Relaxed structures: MgZn2O3

The amount of Cl in MgZn2O3 was varied, by putting it in place of one O atom (site 3 of 4) in cells of 24 and 12 atoms. In each cell the atoms and the lattice relaxed.

MgZn2O3 (R3), relaxed in optB88-vdW (SIESTA):
{"group": "R3", "cell": {"a": 5.698, "c": 15.628}, "sites": [["Mg", "3a", 0, 0, 0.1657], ["Mg", "3a", 0, 0, 0.4973], ["O", "3a", 0, 0, 0.294], ["O", "3a", 0, 0, 0.6251], ["O", "3a", 0, 0, 0.9617], ["O", "9b", 0.0001, 0.6675, 0.128], ["Zn", "3a", 0, 0, 0.8326], ["Zn", "9b", 0.0032, 0.6671, 0.3334]]}

Cl substituting for O (site 3 of 4) in MgZn2O3 (R3), 8.33% Cl, relaxed in r2SCAN (VASP):
24
Lattice="-2.8727 4.9757 0 2.8727 4.9757 0 0 -3.3171 -10.5529" pbc="T T T"
O 0 0 -9.86
O 0 6.634 -9.914
Cl 0 3.317 -9.839
Zn 0 6.634 -7.865
Mg 0 0 -7.849
O 0.98 1.61 -7.241
O -1.968 3.322 -7.241
Mg 0 3.317 -7.245
O 0.988 5.019 -7.241
Zn 1.029 1.574 -5.24
Zn -2.024 3.298 -5.24
Zn 0.995 5.08 -5.24
O 0 3.317 -4.911
O 0 0 -4.642
O 0 6.634 -4.553
Zn 0 3.317 -2.848
Mg 0 0 -2.699
Mg 0 6.634 -2.584
O 0.926 1.664 -2.098
O -1.895 3.342 -2.098
O 0.969 4.945 -2.098
Zn 0.593 1.677 -0.17
Zn -1.717 3.624 -0.17
Zn 1.124 4.651 -0.17

Cl substituting for O (site 3 of 4) in MgZn2O3 (R3), 8.33% Cl, relaxed in PBEsol (VASP):
24
Lattice="-2.8721 4.9747 0 2.8721 4.9747 0 0 -3.3165 -10.5488" pbc="T T T"
O 0 0 -9.861
O 0 6.633 -9.91
Cl 0 3.316 -9.845
Zn 0 6.633 -7.86
Mg 0 0 -7.844
O 0.986 1.611 -7.239
O -1.97 3.315 -7.239
Mg 0 3.316 -7.24
O 0.984 5.023 -7.239
Zn 1.031 1.575 -5.239
Zn -2.024 3.294 -5.239
Zn 0.993 5.081 -5.239
O 0 3.316 -4.903
O 0 0 -4.65
O 0 6.633 -4.55
Zn 0 3.316 -2.849
Mg 0 0 -2.698
Mg 0 6.633 -2.574
O 0.921 1.67 -2.095
O -1.886 3.342 -2.095
O 0.965 4.937 -2.095
Zn 0.6 1.676 -0.169
Zn -1.721 3.617 -0.169
Zn 1.121 4.656 -0.169

Cl substituting for O (site 3 of 4) in MgZn2O3 (R3), 8.33% Cl, relaxed in optB88-vdW (SIESTA):
24
Lattice="-2.9078 5.0365 0 2.9078 5.0365 0 0 -3.3577 -10.6504" pbc="T T T"
O 0 0 -9.95
O 0 6.715 -10.009
Cl 0 3.358 -9.939
Mg 0 0 -7.906
Zn 0 6.715 -7.933
O 0.998 1.634 -7.306
O -1.992 3.355 -7.306
Mg 0 3.358 -7.317
O 0.994 5.084 -7.306
Zn 1.048 1.592 -5.285
Zn -2.053 3.333 -5.285
Zn 1.006 5.148 -5.285
O 0 3.358 -4.954
O 0 0 -4.698
O 0 6.715 -4.587
Zn 0 3.358 -2.882
Mg 0 0 -2.729
Mg 0 6.715 -2.587
O 0.928 1.69 -2.12
O -1.908 3.387 -2.12
O 0.98 4.995 -2.12
Zn 0.575 1.699 -0.177
Zn -1.724 3.689 -0.177
Zn 1.149 4.685 -0.177

Cl substituting for O (site 3 of 4) in MgZn2O3 (R3), 16.7% Cl, relaxed in r2SCAN (VASP):
12
Lattice="-2.9174 5.0531 0 2.9174 5.0531 0 0 3.3687 -5.4621" pbc="T T T"
Cl 0 10.106 -4.864
O 0 3.369 -4.811
O 0 6.737 -4.662
Zn 0 3.369 -2.768
Mg 0 6.737 -2.631
Mg 0 10.106 -2.459
O 0.975 5.042 -2.084
O -1.956 6.741 -2.084
O 0.981 8.43 -2.084
Zn 0.552 1.73 -0.134
Zn -1.695 3.71 -0.134
Zn 1.143 4.666 -0.134

Cl substituting for O (site 3 of 4) in MgZn2O3 (R3), 16.7% Cl, relaxed in PBEsol (VASP):
12
Lattice="-2.9154 5.0497 0 2.9154 5.0497 0 0 3.3664 -5.4562" pbc="T T T"
Cl 0 10.099 -4.866
O 0 3.366 -4.807
O 0 6.733 -4.664
Zn 0 3.366 -2.766
Mg 0 6.733 -2.626
Mg 0 10.099 -2.447
O 0.967 5.03 -2.08
O -1.958 6.747 -2.08
O 0.991 8.421 -2.08
Zn 0.562 1.729 -0.134
Zn -1.699 3.699 -0.134
Zn 1.137 4.672 -0.134

Cl substituting for O (site 3 of 4) in MgZn2O3 (R3), 16.7% Cl, relaxed in optB88-vdW (SIESTA):
12
Lattice="-2.9564 5.1206 0 2.9564 5.1206 0 0 3.4137 -5.5027" pbc="T T T"
Cl 0 10.241 -4.927
O 0 3.414 -4.849
O 0 6.828 -4.694
Zn 0 3.414 -2.786
Mg 0 6.828 -2.626
Mg 0 10.241 -2.485
O 0.988 5.097 -2.097
O -1.993 6.837 -2.097
O 1.004 8.549 -2.097
Zn 0.527 1.752 -0.135
Zn -1.703 3.788 -0.135
Zn 1.175 4.701 -0.135
